Pt4Si5Ge3 (P-43m)

This crystal was derived from NiSi2 (Fm-3m) by replacing Ni by Pt, then replacing 37.5% of the Si by Ge in an ordered pattern.

How was it computed?
Structure relaxed by r2SCAN in our DFT code. Relaxed separately: the hybrid HSE06 (our DFT code), PBEsol (our DFT code) and the machine-learned potential SevenNet-l3i5.

Computing times, on virtual CPUs of a shared AMD EPYC server
Method | k-points | One run
r2SCAN (our DFT code) | 6×6×6 | 65 s on 1 CPU
PBEsol (our DFT code) | 6×6×6 | 33 s on 1 CPU
rMS-RPBEl (VASP) | 6×6×6 | not given
HSE06 (our DFT code) | 6×6×6 | 94 s on 8 CPUs
SevenNet-l3i5 | n/a | under 1 s on 1 CPU
One run is the wall time to compute the 12-atom cell from scratch, at fixed geometry with those k-points, plus any analysis of its bands, orbitals and charges, which differs between methods.

HSE06 tends to make a metal's bands too wide and its moments too large, so a GGA is often nearer to measurement. The density of states is a broadened average over interpolated bands, and can be 20% or more from the value at the Fermi level itself.

Where are the atoms?
Cubic, P-43m (No. 215), with a = 5.861 Å
Ge 3d (0, 0, 1/2)
Si 1b (1/2, 1/2, 1/2), 3c (0, 1/2, 1/2), 1a (0, 0, 0)
Pt 4e (0.258, 0.258, 0.742)

What does the calculation predict?
Property | r2SCAN | HSE06 | PBEsol | SevenNet-l3i5
Formation energy (eV/atom) | −0.347 | −0.429 | −0.427 | −0.407
Volume per atom (Å³) | 16.78 | 16.65 | 16.68 | 16.78
Bulk modulus (GPa) | n/a | 154 | 154 | 145
Density of states within 0.4 eV of E_F (states/eV per atom) | 0.31 | 0.27 | 0.35 | n/a

It has no band gap in r2SCAN. It has none in HSE06 either.

What is known of its stability?
At 0 K, r2SCAN finds no imaginary vibration at the zone centre. Its r2SCAN energy of mixing from PtSi2 and PtGe2 in the Fm-3m structure is +25 meV/atom.